Relaxed structures: BaPd2PAs

The amount of Sr in BaPd2PAs was varied, by putting it in place of one Ba atom in cells of 30 and 20 atoms. In each cell the atoms and the lattice relaxed.

BaPd2PAs (P4mm), relaxed in PBEsol (VASP):
{"group": "P4mm", "cell": {"a": 4.273, "c": 5.691}, "sites": [["As", "1b", 0.5, 0.5, 0.2609], ["Ba", "1a", 0, 0, 0.9992], ["P", "1b", 0.5, 0.5, 0.7081], ["Pd", "2c", 0, 0.5, 0.5159]]}

Sr substituting for Ba in BaPd2PAs (P4mm), 16.7% Sr, relaxed in PBEsol (VASP):
30
Lattice="4.273 4.2658 -5.6232 4.273 -4.2658 -5.6232 -8.5284 4.2658 -5.6107" pbc="T T T"
Pd 0.009 2.148 -13.999
Pd 4.282 2.132 -13.972
Pd -2.117 4.266 -13.965
P 2.145 2.128 -12.883
P -2.111 2.129 -12.838
P -2.111 6.403 -12.838
Ba 0.024 4.266 -11.249
As -2.129 2.116 -9.825
As 2.151 2.137 -9.761
As -2.129 6.416 -9.825
Pd -2.143 0 -8.371
Pd -4.264 2.118 -8.375
Pd -2.138 4.266 -8.384
Pd 4.282 -2.157 -8.301
Pd 2.155 0 -8.324
Pd 0.009 2.134 -8.349
Pd 4.282 2.157 -8.301
Pd -6.406 4.266 -8.318
Pd 2.171 4.266 -8.291
P -2.128 2.137 -7.26
P 2.141 -2.135 -7.203
P 2.141 2.135 -7.203
Ba -0.005 0 -5.628
Ba 4.268 0 -5.626
Ba -4.245 4.266 -5.636
Ba -0.009 4.266 -5.622
As 2.131 -2.144 -4.182
As 2.131 2.144 -4.182
As -2.122 2.129 -4.137
Sr -0.003 0 -0.007

Sr substituting for Ba in BaPd2PAs (P4mm), 25% Sr, relaxed in PBEsol (VASP) (doubtful):
{"group": "I4mm", "cell": {"a": 8.518, "c": 11.181}, "sites": [["As", "8c", 0.2484, 0.2484, 0.1275], ["Ba", "2a", 0, 0, 0.4989], ["Ba", "4b", 0, 0.5, 0.4989], ["P", "8c", 0.2493, 0.2493, 0.8584], ["Pd", "8d", 0, 0.2474, 0.7585], ["Pd", "8d", 0, 0.2494, 0.2568], ["Sr", "2a", 0, 0, 0.9984]]}
